Hexagonal Hf4Zr6Cr3Ge from first principles

The starting structure is that of Hf10Mo3Si (P63/mmc), with Mo replaced by Cr, the Hf on one of its sites replaced by Zr, and Si replaced by Ge.

VASP relaxed the atoms and the lattice in PBE, with PBE PAW potentials (Cr_pv, Ge_d, Zr_sv, Hf_pv), a 520 eV cutoff, Gaussian smearing of 0.1 eV and 4×4×3 k-points along the computed cell's own vectors. The spins are collinear and spin–orbit coupling is left out, so no moment has an orbital part. An atom's moment is the part within a sphere round it, so the atoms' moments needn't add up to the cell's. In a test, such moments on V to Ni lay typically 0.2 to 0.4 μB from measured ordered moments. In a test, a search of spin orders like the one below ended with antiparallel spins for three in four known antiferromagnets, and with parallel ones for seven in eight ferromagnets.

Computing times, on virtual CPUs of a shared server
Method | k-points | Work | Runs | Total CPU time
PBE (VASP) | 4×4×3 | 1 cell of 28 atoms, relaxed | 9 | 23 h
A total includes any relaxation, mostly from another method's geometry, and further runs for band edges, spin states, other properties or references, whose cells and meshes can differ.

The PBE formation energy is against the pure elements, each relaxed by the same method, and has no fitted corrections. In a test on known compounds, such values lay typically 0.05 eV per atom from measured enthalpies, and over 0.18 in one case of ten. It doesn't show whether the crystal is stable against other compounds.

The crystal is hexagonal (P63/mmc). Its 28-atom cell in JSON:
{"lattice_angstrom": [[8.7188, 0.0, 0.0], [-4.3594, 7.5507, 0.0], [0.0, 0.0, 8.6042]], "species": ["Cr", "Cr", "Cr", "Cr", "Cr", "Cr", "Ge", "Ge", "Zr", "Zr", "Zr", "Zr", "Zr", "Zr", "Zr", "Zr", "Zr", "Zr", "Zr", "Zr", "Hf", "Hf", "Hf", "Hf", "Hf", "Hf", "Hf", "Hf"], "fractional": [[0.1151, 0.2302, 0.75], [0.7698, 0.8849, 0.75], [0.1151, 0.8849, 0.75], [0.8849, 0.7698, 0.25], [0.2302, 0.1151, 0.25], [0.8849, 0.1151, 0.25], [0.6667, 0.3333, 0.75], [0.3333, 0.6667, 0.25], [0.802, 0.604, 0.9575], [0.396, 0.198, 0.9575], [0.802, 0.198, 0.9575], [0.198, 0.396, 0.0425], [0.604, 0.802, 0.0425], [0.198, 0.802, 0.0425], [0.198, 0.396, 0.4575], [0.604, 0.802, 0.4575], [0.198, 0.802, 0.4575], [0.802, 0.604, 0.5425], [0.396, 0.198, 0.5425], [0.802, 0.198, 0.5425], [0.46, 0.9199, 0.75], [0.0801, 0.54, 0.75], [0.46, 0.54, 0.75], [0.54, 0.0801, 0.25], [0.9199, 0.46, 0.25], [0.54, 0.46, 0.25], [0.0, 0.0, 0.0], [0.0, 0.0, 0.5]]}

Spin moments in μB, in the same order of atoms:
PBE: 1.04 0.98 −1.43 1.43 −0.99 −1.04 0.00 0.00 −0.07 0.07 −0.01 0.01 −0.07 0.07 0.01 −0.07 0.07 −0.07 0.07 −0.01 0.03 0.01 −0.11 0.11 −0.01 −0.03 0.00 0.00

Property | Method and value
Net spin moment of the 28-atom cell | PBE gives 0.00 μB
Formation energy | PBE gives −0.026 eV/atom
Volume | PBE gives 20.23 Å³ per atom

In PBE the state given has antiparallel spins that cancel, and no gap or one of under 0.1 eV. Its spins started with sizes of 3 μB on Cr. The crystal was first relaxed from a start with parallel spins, and two other patterns of signs were then tried at that geometry. The lower lay 3 meV per atom of Cr below the first state, so it was relaxed in its turn and is the one given. The first had no atom with a moment of 0.1 μB or more, with a net moment of 0.00 μB for this cell. So small a difference leaves the true order open. The relaxation kept the symmetry of the atoms and their starting spins. Any distortions of under 0.02 Å were then averaged out.